Relaxed structures: Cs2RbKCd4Sb4

Hydrostatic pressure was applied to Cs2RbKCd4Sb4. The atoms and the lattice relaxed at each pressure.

Cs2RbKCd4Sb4 (C2/m), relaxed in r2SCAN (VASP):
{"group": "C2/m", "cell": {"a": 24.089, "b": 4.862, "c": 8.405, "beta": 110.41}, "sites": [["Cd", "4i", 0.116, 0.5, 0.2833], ["Cd", "4i", 0.1161, 0, 0.7832], ["Cs", "4i", 0.25, 0.5, 0.7492], ["K", "2d", 0, 0.5, 0.5], ["Rb", "2a", 0, 0, 0], ["Sb", "4i", 0.1174, 0, 0.4518], ["Sb", "4i", 0.1197, 0.5, 0.9526]]}

Cs2RbKCd4Sb4 (C2/m), at 2 GPa, relaxed in r2SCAN (VASP):
{"group": "C2/m", "cell": {"a": 22.803, "b": 4.803, "c": 8.306, "beta": 111.35}, "sites": [["Cd", "4i", 0.1143, 0.5, 0.2816], ["Cd", "4i", 0.1145, 0, 0.7815], ["Cs", "4i", 0.2499, 0.5, 0.7482], ["K", "2d", 0, 0.5, 0.5], ["Rb", "2a", 0, 0, 0], ["Sb", "4i", 0.1164, 0, 0.451], ["Sb", "4i", 0.1192, 0.5, 0.952]]}

Cs2RbKCd4Sb4 (C2/m), at 2 GPa, relaxed in PBEsol (VASP):
{"group": "C2/m", "cell": {"a": 22.364, "b": 4.764, "c": 8.235, "beta": 111.6}, "sites": [["Cd", "4i", 0.1141, 0.5, 0.9467], ["Cd", "4i", 0.1141, 0, 0.447], ["Cs", "4i", 0.2499, 0.5, 0.7517], ["K", "2d", 0, 0.5, 0.5], ["Rb", "2a", 0, 0, 0], ["Sb", "4i", 0.1174, 0, 0.7829], ["Sb", "4i", 0.1205, 0.5, 0.2876]]}

Cs2RbKCd4Sb4 (C2/m), at 4 GPa, relaxed in r2SCAN (VASP):
{"group": "C2/m", "cell": {"a": 21.777, "b": 4.767, "c": 8.249, "beta": 112.23}, "sites": [["Cd", "4i", 0.1125, 0.5, 0.2797], ["Cd", "4i", 0.1127, 0, 0.7797], ["Cs", "4i", 0.2498, 0.5, 0.7469], ["K", "2d", 0, 0.5, 0.5], ["Rb", "2a", 0, 0, 0], ["Sb", "4i", 0.1153, 0, 0.4501], ["Sb", "4i", 0.1191, 0.5, 0.9518]]}

Cs2RbKCd4Sb4 (C2/m), at 4 GPa, relaxed in PBEsol (VASP):
{"group": "C2/m", "cell": {"a": 21.197, "b": 4.739, "c": 8.198, "beta": 112.74}, "sites": [["Cd", "4i", 0.1113, 0, 0.7785], ["Cd", "4i", 0.1113, 0.5, 0.2785], ["Cs", "4i", 0.2497, 0.5, 0.7464], ["K", "2d", 0, 0.5, 0.5], ["Rb", "2a", 0, 0, 0], ["Sb", "4i", 0.1157, 0, 0.4505], ["Sb", "4i", 0.1203, 0.5, 0.953]]}

Cs2RbKCd4Sb4 (C2/m), at 6 GPa, relaxed in r2SCAN (VASP) (doubtful: the cell's symmetry or starting geometry may have kept it from a lower structure):
{"group": "C2/m", "cell": {"a": 18.557, "b": 4.982, "c": 8.624, "beta": 117.67}, "sites": [["Cd", "4i", 0.0893, 0.5, 0.9194], ["Cd", "4i", 0.0897, 0, 0.426], ["Cs", "4i", 0.2488, 0, 0.2502], ["K", "2d", 0, 0.5, 0.5], ["Rb", "2a", 0, 0, 0], ["Sb", "4i", 0.1077, 0.5, 0.2769], ["Sb", "4i", 0.1105, 0, 0.775]]}

Cs2RbKCd4Sb4 (C2/m), at 6 GPa, relaxed in PBEsol (VASP):
{"group": "C2/m", "cell": {"a": 17.812, "b": 4.982, "c": 8.625, "beta": 118.96}, "sites": [["Cd", "4i", 0.0897, 0, 0.4261], ["Cd", "4i", 0.091, 0.5, 0.9214], ["Cs", "4i", 0.2486, 0, 0.2509], ["K", "2d", 0, 0.5, 0.5], ["Rb", "2a", 0, 0, 0], ["Sb", "4i", 0.1093, 0.5, 0.2786], ["Sb", "4i", 0.1128, 0, 0.7774]]}
